Relaxed structures: Sr2CoWO6

In Sr2CoWO6, one W atom in 4 was replaced by V or Mo. All runs used one cell of 40 atoms, in which the atoms and the lattice relaxed.

Sr2CoWO6 (P21/c), spin-polarized, relaxed in r2SCAN:
{"group": "P2_1/c", "cell": {"a": 5.605, "b": 5.593, "c": 9.68, "beta": 125.28}, "sites": [["Co", "2a", 0, 0, 0], ["O", "4e", 0.2105, 0.0058, 0.2596], ["O", "4e", 0.2642, 0.7205, 0.0248], ["O", "4e", 0.3079, 0.238, 0.0262], ["Sr", "4e", 0.2525, 0.0169, 0.75], ["W", "2d", 0.5, 0, 0.5]]}

V substituting for W in Sr2CoWO6 (P21/c), 1 in 4, spin-polarized, relaxed in r2SCAN:
{"group": "P-1", "cell": {"a": 7.815, "b": 7.844, "c": 9.631, "alpha": 113.82, "beta": 113.77, "gamma": 90.16}, "sites": [["Co", "1a", 0, 0, 0], ["Co", "1e", 0.5, 0.5, 0], ["Co", "2i", 0.2514, 0.7516, 0.5026], ["O", "2i", 0.0033, 0.2076, 0.4909], ["O", "2i", 0.0206, 0.264, 0.0143], ["O", "2i", 0.1088, 0.6356, 0.2415], ["O", "2i", 0.1385, 0.1179, 0.2588], ["O", "2i", 0.2079, 0.487, 0.491], ["O", "2i", 0.2493, 0.5196, 0.0114], ["O", "2i", 0.25, 0.9857, 0.9935], ["O", "2i", 0.2938, 0.015, 0.512], ["O", "2i", 0.3593, 0.381, 0.7427], ["O", "2i", 0.3879, 0.8729, 0.7617], ["O", "2i", 0.4853, 0.2345, 0.9927], ["O", "2i", 0.496, 0.292, 0.5081], ["Sr", "2i", 0.1349, 0.6353, 0.7572], ["Sr", "2i", 0.1355, 0.1257, 0.7583], ["Sr", "2i", 0.3739, 0.8778, 0.2428], ["Sr", "2i", 0.3793, 0.3647, 0.2429], ["V", "1d", 0.5, 0, 0], ["W", "1c", 0, 0.5, 0], ["W", "2i", 0.2496, 0.2499, 0.5003]]}

V substituting for W in Sr2CoWO6 (P21/c), 1 in 4, spin-polarized, relaxed in PBEsol:
{"group": "P-1", "cell": {"a": 7.785, "b": 7.79, "c": 9.533, "alpha": 113.84, "beta": 113.84, "gamma": 90.18}, "sites": [["Co", "1a", 0, 0, 0], ["Co", "1e", 0.5, 0.5, 0], ["Co", "2i", 0.2478, 0.7487, 0.4972], ["O", "2i", 0.0097, 0.7476, 0.0095], ["O", "2i", 0.0151, 0.2926, 0.5162], ["O", "2i", 0.1123, 0.1411, 0.2558], ["O", "2i", 0.132, 0.6113, 0.2421], ["O", "2i", 0.2088, 0.9999, 0.4867], ["O", "2i", 0.2377, 0.4899, 0.9893], ["O", "2i", 0.2652, 0.0155, 0.0199], ["O", "2i", 0.2915, 0.4997, 0.512], ["O", "2i", 0.3578, 0.8933, 0.7556], ["O", "2i", 0.3854, 0.3559, 0.7441], ["O", "2i", 0.4857, 0.7474, 0.9843], ["O", "2i", 0.4866, 0.2086, 0.4851], ["Sr", "2i", 0.1245, 0.6267, 0.7585], ["Sr", "2i", 0.1253, 0.1379, 0.7583], ["Sr", "2i", 0.3625, 0.8631, 0.2426], ["Sr", "2i", 0.3632, 0.3769, 0.2419], ["V", "1c", 0, 0.5, 0], ["W", "1d", 0.5, 0, 0], ["W", "2i", 0.2502, 0.2498, 0.4999]]}

Mo substituting for W in Sr2CoWO6 (P21/c), 1 in 4, spin-polarized, relaxed in r2SCAN:
{"group": "P-1", "cell": {"a": 7.908, "b": 7.908, "c": 9.661, "alpha": 113.93, "beta": 114.01, "gamma": 90.33}, "sites": [["Co", "1a", 0, 0, 0], ["Co", "1e", 0.5, 0.5, 0], ["Co", "2i", 0.2497, 0.7499, 0.4997], ["Mo", "1c", 0, 0.5, 0], ["O", "2i", 0.0055, 0.2471, 0.9768], ["O", "2i", 0.0223, 0.2832, 0.5249], ["O", "2i", 0.1085, 0.1554, 0.2594], ["O", "2i", 0.1444, 0.5993, 0.2412], ["O", "2i", 0.2156, 0.9969, 0.4751], ["O", "2i", 0.2299, 0.5062, 0.9769], ["O", "2i", 0.2717, 0.9945, 0.0252], ["O", "2i", 0.2844, 0.5031, 0.5252], ["O", "2i", 0.3528, 0.9016, 0.7594], ["O", "2i", 0.3925, 0.3433, 0.741], ["O", "2i", 0.4784, 0.2173, 0.4753], ["O", "2i", 0.4958, 0.2531, 0.0249], ["Sr", "2i", 0.1301, 0.1354, 0.7521], ["Sr", "2i", 0.1309, 0.6301, 0.749], ["Sr", "2i", 0.3658, 0.8687, 0.2495], ["Sr", "2i", 0.3681, 0.3665, 0.2478], ["W", "1d", 0.5, 0, 0], ["W", "2i", 0.2505, 0.2499, 0.5003]]}

Mo substituting for W in Sr2CoWO6 (P21/c), 1 in 4, spin-polarized, relaxed in PBEsol:
{"group": "P-1", "cell": {"a": 7.845, "b": 7.847, "c": 9.57, "alpha": 114.01, "beta": 114.03, "gamma": 90.29}, "sites": [["Co", "1a", 0, 0, 0], ["Co", "1e", 0.5, 0.5, 0], ["Co", "2i", 0.2509, 0.7508, 0.5014], ["Mo", "1d", 0.5, 0, 0], ["O", "2i", 0.0036, 0.7306, 0.9753], ["O", "2i", 0.0049, 0.7831, 0.524], ["O", "2i", 0.0997, 0.6475, 0.2437], ["O", "2i", 0.1534, 0.1069, 0.2567], ["O", "2i", 0.2185, 0.4811, 0.4762], ["O", "2i", 0.2445, 0.0027, 0.9777], ["O", "2i", 0.2553, 0.498, 0.0247], ["O", "2i", 0.2819, 0.0192, 0.5239], ["O", "2i", 0.346, 0.3925, 0.7433], ["O", "2i", 0.3981, 0.8552, 0.7555], ["O", "2i", 0.4949, 0.7166, 0.476], ["O", "2i", 0.496, 0.7664, 0.0218], ["Sr", "2i", 0.1312, 0.6334, 0.7505], ["Sr", "2i", 0.1342, 0.13, 0.7521], ["Sr", "2i", 0.3685, 0.3679, 0.2481], ["Sr", "2i", 0.3702, 0.8682, 0.2491], ["W", "1c", 0, 0.5, 0], ["W", "2i", 0.25, 0.25, 0.5]]}
